Relaxed structures: TiSe2

The amount of Bi in a sheet of TiSe2 was varied, by putting it in place of one Ti atom in cells of 36, 21 and 12 atoms. In each cell the atoms and the in-plane lattice relaxed.

Bi substituting for Ti in a sheet of TiSe2, 8.33% Bi, relaxed in PBEsol (VASP):
36
Lattice="0 12.2319 0 -10.5932 -6.116 0 0 0 16.114" pbc="T T F"
Se -7.061 -4.077 6.528
Se -2.016 -1.164 6.453
Se -8.823 -0.964 6.521
Se -5.347 -1.043 6.521
Se -7.016 2.007 6.521
Se -3.532 2.039 6.528
Se 0 2.328 6.453
Se -8.577 4.952 6.453
Se -5.246 5.073 6.521
Se -1.77 5.152 6.521
Se -3.577 8.123 6.521
Se 0 8.153 6.528
Ti -5.297 -3.058 8.057
Ti -8.802 -3.014 8.057
Ti -7.062 0 8.057
Ti -3.582 0 8.057
Bi 0 0 8.057
Ti -8.802 3.014 8.057
Ti -5.297 3.058 8.057
Ti -1.791 3.102 8.057
Ti -7.011 6.116 8.057
Ti -3.531 6.116 8.057
Ti 0 6.116 8.057
Ti -1.791 9.13 8.057
Se -7.016 -2.007 9.593
Se -3.532 -2.039 9.586
Se -8.823 0.964 9.593
Se -5.347 1.043 9.593
Se -7.061 4.077 9.586
Se -3.577 4.109 9.593
Se 0 4.079 9.586
Se -1.77 7.08 9.593
Se -5.246 7.159 9.593
Se -8.577 -4.952 9.661
Se -2.016 1.164 9.661
Se 0 9.904 9.661

Bi substituting for Ti in a sheet of TiSe2, 14.3% Bi, relaxed in PBEsol (VASP):
21
Lattice="-8.8951 3.0814 0 1.779 -9.2441 0 0 0 16.114" pbc="T T F"
Se -7.107 -3.819 6.446
Se -2.034 -1.164 6.446
Se -6.87 1.901 6.446
Se -1.726 -7.208 6.523
Se -3.6 -4.145 6.523
Se -0.01 -4.054 6.523
Se -5.337 -1.027 6.534
Ti -0.052 -6.162 8.033
Ti -3.532 -6.118 8.033
Ti -1.753 -3.126 8.033
Ti -5.363 -3.036 8.081
Ti -7.064 0 8.081
Ti -3.584 -0.045 8.081
Bi 0 0 8.057
Se -1.779 -5.136 9.58
Se -7.106 -2.109 9.591
Se -3.516 -2.018 9.591
Se -5.39 1.046 9.591
Se -0.246 -8.064 9.668
Se -5.082 -4.999 9.668
Se -0.009 -2.344 9.668

Bi substituting for Ti in a sheet of TiSe2, 25% Bi, relaxed in PBEsol (VASP):
12
Lattice="7.3035 0 0 -3.6517 6.325 0 0 0 16.114" pbc="T T F"
Se 0 2.323 6.49
Se -1.64 5.163 6.49
Se 1.64 5.163 6.49
Se 3.652 2.108 6.561
Bi 0 0 8.057
Ti 3.652 0 8.057
Ti -1.826 3.162 8.057
Ti 1.826 3.162 8.057
Se 2.012 1.162 9.624
Se 5.292 1.162 9.624
Se 3.652 4.002 9.624
Se 0 4.217 9.553
